Orthorhombic La2Rh2Pd from first principles

The starting structure is a calculated one from the Alexandria database (agm005918235).

How was it computed?
Structure relaxed by r2SCAN in our DFT code. Also run on that structure: the hybrid HSE06 (our DFT code). Relaxed separately: PBEsol (our DFT code).

Computing times, on virtual CPUs of a shared AMD EPYC server
Method | k-points | One run
r2SCAN (our DFT code) | 10×10×10 | 2.1 min on 1 CPU
r2SCAN (VASP) | 10×10×10 | not given
PBEsol (our DFT code) | 10×10×10 | 64 s on 1 CPU
r2SCAN+SOC (our DFT code) | 10×10×10 | 2.3 min on 2 CPUs
HSE06 (our DFT code) | 10×10×10 | 58 s on 12 CPUs
One run is the wall time to compute the 5-atom cell from scratch, at fixed geometry with those k-points, plus any analysis of its bands, orbitals and charges, which differs between methods.

HSE06 tends to make a metal's bands too wide and its moments too large, so a GGA is often nearer to measurement. The density of states is a broadened average over interpolated bands, and can be 20% or more from the value at the Fermi level itself.

Where are the atoms?
The crystal is orthorhombic, Immm (No. 71), with a = 4.629 Å, b = 5.703 Å, c = 8.179 Å. Its sites are Rh 4g (0, 0.258, 0); Pd 2b (1/2, 0, 0); La 4i (0, 0, 0.294).

What does the calculation predict?
Formation energy (eV/atom): r2SCAN gives −0.770, PBEsol gives −0.681
Volume per atom (Å³): r2SCAN gives 21.59, PBEsol gives 20.87
Bulk modulus (GPa): PBEsol gives 109
Density of states at E_F (states/eV per atom): r2SCAN gives 0.41, HSE06 gives 0.31, PBEsol gives 0.46
Shear modulus (GPa): PBEsol gives 20
Debye temperature from elasticity (K): PBEsol gives 177
Highest phonon at Γ (cm⁻¹): PBEsol gives 198

It has no band gap in r2SCAN. It has none in HSE06 either. The machine-learned potential SevenNet-l3i5 has no result, as it relaxes the parent to another structure.

What is known of its stability?
At 0 K, PBEsol finds no imaginary vibration at the zone centre.